Computed properties of HfZnNiAl (P63mc)

This crystal was derived from HfPdNiAl (P63mc) by replacing Pd by Zn.

We optimised the atoms and lattice with plane-wave r2SCAN, keeping the symmetry. For comparison we relaxed it with the hybrid HSE06 and PBEsol.

Computing times, on virtual CPUs of a shared AMD EPYC server
Method | k-points | One run
r2SCAN | 10×10×4 | 70 s on 1 CPU
PBEsol | 10×10×4 | 45 s on 1 CPU
r2SCAN+SOC | 10×10×4 | 2.4 min on 1 CPU
HSE06 | 8×8×3 | 57 s on 4 CPUs
HSE12s | 8×8×3 | 64 s on 4 CPUs
One run is the wall time to compute the 8-atom cell from scratch, at fixed geometry with those k-points, plus any analysis of its bands, orbitals and charges, which differs between methods.

The properties listed below are for a state with no moment on Ni. The resistivity is only the part that phonons cause in a perfect, ordered crystal, by the Boltzmann equation with harmonic phonons and no thermal expansion. In tests, half of 74 compounds measured 1.1 to 2 times r2SCAN's value, or 1.2 to 2.1 times PBEsol's, in part from their defects. A quarter measured more, carbides often several times as much, and a few about a third less than was computed. Spin-orbit coupling is left out, and can matter with Hf: in tests with Ta, W, Re, Ir and Pt, leaving it out put the resistivity 4 to 36% low. The mean over directions is the inverse of the mean conductivity, and is near a polycrystal's value. HSE06 tends to make a metal's bands too wide and its moments too large, so a GGA is often nearer to measurement.

Hexagonal, P63mc (No. 186), with a = 4.195 Å, c = 7.927 Å
Al 2a (0, 0, 0.275)
Ni 2b (1/3, 2/3, 0.334)
Zn 2b (2/3, 1/3, 0.156)
Hf 2b (2/3, 1/3, 0.497)

At 0 K, r2SCAN finds no imaginary vibration in a supercell of 256 atoms.

Formation energy (eV/atom): r2SCAN gives −0.483, HSE06 gives −0.470, PBEsol gives −0.474
Volume per atom (Å³): r2SCAN gives 15.10, HSE06 gives 15.28, PBEsol gives 14.93
Resistivity from phonons at 300 K (mean over directions), in μΩ cm: r2SCAN gives 56.7, PBEsol gives 49.2
Bulk modulus (GPa): PBEsol gives 143

It has no band gap in r2SCAN, and the states at the Fermi level are mainly Hf d and Ni d. It has none in HSE06 or HSE12s either.